Tetragonal Y2Pd12BiAs from first principles

Y2Pd12BiAs was derived from YPd6Sb (P4/mmm) by replacing 50% of the Sb by Bi in an ordered pattern, then replacing Sb by As.

Method
Structure relaxed by r2SCAN in the program VASP. Relaxed separately: PBEsol (VASP) and the machine-learned potential SevenNet-0.

Computing times, on virtual CPUs of a shared Intel Xeon server
Method | k-points | One run
r2SCAN (VASP) | 6×6×6 | not given
r2SCAN (GPAW) | 6×6×6 | 11 min on 8 CPUs
PBEsol (VASP) | 6×6×6 | not given
MS-PBEl (VASP) | 6×6×6 | not given
SevenNet-0 | n/a | under 1 s on 1 CPU
One run is the wall time to compute the 16-atom cell from scratch, at fixed geometry with those k-points, plus any analysis of its bands, orbitals and charges, which differs between methods.

The density of states is a broadened average over interpolated bands, and can be 20% or more from the value at the Fermi level itself.

Properties
Method | Formation energy (eV/atom) | Volume per atom (Å³) | Density of states within 0.4 eV of E_F (states/eV per atom)
r2SCAN | −0.522 | 16.79 | 0.46
PBEsol | −0.522 | 16.26 | 0.48
SevenNet-0 | −0.545 | 17.34 | n/a

It has no band gap in r2SCAN, and the states at the Fermi level are mainly Pd d.

Stability
At 0 K, SevenNet-0 finds it unstable, with imaginary vibration at the zone centre (down to 48i cm⁻¹).

Structure
{"space_group": "I4/mmm (No. 139)", "abc_angstrom": [8.036, 8.036, 8.322], "angles": [90, 90, 90], "sites": [["Y", "4c", 0, 0.5, 0], ["Pd", "8h", 0.2743, 0.2743, 0], ["Pd", "16n", 0, 0.25, 0.241], ["Bi", "2a", 0, 0, 0], ["As", "2b", 0, 0, 0.5]]}